Relaxed structures: CdZnTe2

In CdZnTe2, one Zn atom in 8 (site 3 of 4) was replaced by Mg, Mn or Ga. All runs used one cell of 32 atoms, in which the atoms and the lattice relaxed.

Mg substituting for Zn (site 3 of 4) in CdZnTe2 (P1), 1 in 8, relaxed in r2SCAN:
32
Lattice="8.3588 -2.2372 -0.0007 -0.0003 -8.9498 0.0004 -1.0728 -2.2369 -13.7349" pbc="T T T"
Te 3.706 -8.947 -12.657
Te 3.73 -4.474 -12.625
Te 7.376 -6.716 -12.251
Te 7.364 -11.183 -12.135
Zn 6.084 -8.933 -11.462
Zn 6.111 -4.492 -11.452
Cd 1.497 -4.477 -10.877
Cd 1.523 -8.944 -10.841
Te 1.724 -2.247 -9.159
Te 1.718 -6.699 -9.148
Te 5.818 -8.93 -8.822
Te 5.835 -4.495 -8.819
Cd 4.323 -11.194 -8.052
Cd 4.294 -6.706 -7.987
Zn -0.279 -6.712 -7.417
Zn -0.265 -2.237 -7.415
Te -0.113 -8.95 -5.936
Te -0.136 -4.473 -5.932
Te 3.986 -2.251 -5.25
Te 3.945 -6.701 -5.189
Cd 2.387 -8.978 -4.569
Cd 2.355 -4.448 -4.569
Zn 6.36 -11.202 -4.056
Zn 6.344 -6.697 -4.045
Te 6.539 -8.952 -2.615
Te 6.625 -4.473 -2.564
Te 1.944 -9.031 -1.772
Te 1.958 -4.394 -1.768
Mg 0.55 -6.71 -1.14
Zn 0.539 -2.24 -1.147
Cd 4.531 -8.969 -0.609
Cd 4.555 -4.453 -0.616

Mg substituting for Zn (site 3 of 4) in CdZnTe2 (P1), 1 in 8, relaxed in PBEsol:
32
Lattice="8.2759 -2.2187 0.0016 -0.0003 -8.8757 0.0007 -1.0659 -2.2179 -13.6102" pbc="T T T"
Te 3.664 -8.871 -12.546
Te 3.691 -4.436 -12.51
Te 7.301 -6.662 -12.135
Te 7.286 -11.089 -12.008
Zn 6.019 -8.856 -11.351
Zn 6.051 -4.458 -11.34
Cd 1.482 -4.44 -10.78
Cd 1.509 -8.869 -10.742
Te 1.7 -6.642 -9.07
Te 1.706 -2.229 -9.083
Te 5.752 -8.854 -8.734
Te 5.772 -4.461 -8.73
Cd 4.277 -11.102 -7.982
Cd 4.244 -6.65 -7.909
Zn -0.277 -6.656 -7.347
Zn -0.261 -2.217 -7.344
Te -0.11 -8.876 -5.882
Te -0.136 -4.435 -5.879
Te 3.941 -2.234 -5.208
Te 3.897 -6.645 -5.14
Cd 2.364 -8.906 -4.528
Cd 2.328 -4.41 -4.53
Zn 6.294 -11.112 -4.017
Zn 6.277 -6.639 -4.006
Te 6.464 -8.877 -2.596
Te 6.557 -4.436 -2.538
Te 1.933 -8.965 -1.759
Te 1.947 -4.349 -1.757
Mg 0.547 -6.654 -1.129
Zn 0.533 -2.222 -1.135
Cd 4.49 -8.896 -0.6
Cd 4.511 -4.414 -0.608

Mn substituting for Zn (site 3 of 4) in CdZnTe2 (P1), 1 in 8, spin-polarized, relaxed in r2SCAN:
32
Lattice="8.3512 -2.2339 -0.0015 -0.0002 -8.9362 0.0005 -1.0705 -2.2334 -13.7127" pbc="T T T"
Te 3.705 -8.934 -12.637
Te 3.722 -4.466 -12.614
Te 7.366 -11.167 -12.165
Te 7.372 -6.705 -12.23
Zn 6.085 -8.926 -11.456
Zn 6.106 -4.478 -11.449
Cd 1.5 -4.469 -10.858
Cd 1.515 -8.932 -10.835
Te 1.72 -6.693 -9.136
Te 1.722 -2.24 -9.143
Te 5.82 -8.924 -8.815
Te 5.831 -4.481 -8.812
Cd 4.316 -11.174 -8.024
Cd 4.298 -6.699 -7.982
Zn -0.275 -6.701 -7.405
Zn -0.267 -2.233 -7.403
Te -0.114 -8.936 -5.924
Te -0.129 -4.467 -5.921
Te 3.954 -6.695 -5.181
Te 3.981 -2.243 -5.221
Cd 2.378 -8.955 -4.55
Cd 2.358 -4.451 -4.55
Zn 6.361 -11.18 -4.039
Zn 6.35 -6.692 -4.033
Te 6.569 -8.937 -2.588
Te 6.616 -4.467 -2.557
Te 1.918 -8.986 -1.754
Te 1.926 -4.419 -1.751
Mn 0.547 -6.701 -1.144
Zn 0.536 -2.236 -1.143
Cd 4.523 -8.95 -0.618
Cd 4.536 -4.452 -0.621

Mn substituting for Zn (site 3 of 4) in CdZnTe2 (P1), 1 in 8, spin-polarized, relaxed in PBEsol:
32
Lattice="8.262 -2.2125 -0.0004 0 -8.8503 0.0008 -1.0606 -2.2113 -13.5683" pbc="T T T"
Te 3.662 -8.848 -12.509
Te 3.677 -4.421 -12.49
Te 7.291 -11.06 -12.066
Te 7.294 -6.64 -12.097
Zn 6.022 -8.845 -11.34
Zn 6.042 -4.431 -11.333
Cd 1.494 -8.846 -10.73
Cd 1.487 -4.424 -10.744
Te 1.703 -2.214 -9.052
Te 1.703 -6.631 -9.047
Te 5.757 -8.843 -8.722
Te 5.763 -4.434 -8.719
Cd 4.265 -11.065 -7.931
Cd 4.253 -6.636 -7.902
Zn -0.269 -6.637 -7.324
Zn -0.264 -2.211 -7.321
Te -0.111 -8.849 -5.858
Te -0.122 -4.424 -5.857
Te 3.933 -2.219 -5.155
Te 3.913 -6.633 -5.127
Cd 2.349 -8.864 -4.494
Cd 2.335 -4.414 -4.494
Zn 6.295 -11.067 -3.986
Zn 6.287 -6.631 -3.982
Te 6.522 -8.85 -2.542
Te 6.542 -4.424 -2.526
Te 1.884 -8.879 -1.728
Te 1.889 -4.399 -1.725
Mn 0.544 -6.637 -1.134
Zn 0.533 -2.214 -1.13
Cd 4.47 -8.861 -0.618
Cd 4.478 -4.411 -0.617

Ga substituting for Zn (site 3 of 4) in CdZnTe2 (P1), 1 in 8, relaxed in r2SCAN:
32
Lattice="8.3616 -2.2518 -0.0128 0.0041 -8.9921 -0.0001 -1.0522 -2.2476 -13.6828" pbc="T T T"
Te 3.71 -8.992 -12.639
Te 3.743 -4.505 -12.576
Te 7.375 -11.236 -12.158
Te 7.388 -6.751 -12.197
Zn 6.09 -8.977 -11.452
Zn 6.13 -4.515 -11.428
Cd 1.528 -8.986 -10.82
Cd 1.515 -4.5 -10.821
Te 1.736 -6.743 -9.121
Te 1.73 -2.248 -9.133
Te 5.835 -8.981 -8.808
Te 5.845 -4.511 -8.793
Cd 4.339 -11.245 -8.028
Cd 4.32 -6.745 -7.962
Zn -0.262 -6.745 -7.392
Zn -0.255 -2.246 -7.382
Te -0.096 -8.99 -5.913
Te -0.117 -4.497 -5.912
Te 3.967 -6.74 -5.152
Te 4.01 -2.255 -5.223
Cd 2.405 -9.024 -4.561
Cd 2.384 -4.468 -4.565
Zn 6.399 -11.251 -4.035
Zn 6.382 -6.738 -4.025
Te 6.576 -8.997 -2.58
Te 6.609 -4.495 -2.562
Te 1.939 -9.127 -1.758
Te 1.928 -4.363 -1.759
Ga 0.644 -6.749 -1.184
Zn 0.488 -2.246 -1.121
Cd 4.54 -9.032 -0.602
Cd 4.537 -4.467 -0.621

Ga substituting for Zn (site 3 of 4) in CdZnTe2 (P1), 1 in 8, relaxed in PBEsol:
32
Lattice="8.274 -2.2322 -0.0145 0.0044 -8.9125 -0.0001 -1.0381 -2.2278 -13.5614" pbc="T T T"
Te 3.668 -8.911 -12.532
Te 3.703 -4.465 -12.471
Te 7.315 -6.692 -12.086
Te 7.297 -11.135 -12.048
Zn 6.026 -8.898 -11.349
Zn 6.069 -4.476 -11.325
Cd 1.514 -8.906 -10.725
Cd 1.507 -4.46 -10.725
Te 1.715 -2.227 -9.058
Te 1.722 -6.682 -9.046
Te 5.771 -8.903 -8.728
Te 5.781 -4.472 -8.713
Cd 4.295 -11.146 -7.956
Cd 4.276 -6.687 -7.89
Zn -0.255 -6.685 -7.324
Zn -0.248 -2.226 -7.314
Te -0.09 -8.91 -5.862
Te -0.111 -4.457 -5.862
Te 3.969 -2.236 -5.178
Te 3.926 -6.683 -5.109
Cd 2.384 -8.945 -4.524
Cd 2.363 -4.431 -4.528
Zn 6.336 -11.15 -3.997
Zn 6.32 -6.679 -3.988
Te 6.508 -8.917 -2.558
Te 6.532 -4.456 -2.54
Te 1.923 -9.053 -1.751
Te 1.907 -4.321 -1.753
Ga 0.646 -6.691 -1.171
Zn 0.476 -2.227 -1.106
Cd 4.494 -8.95 -0.597
Cd 4.484 -4.428 -0.617
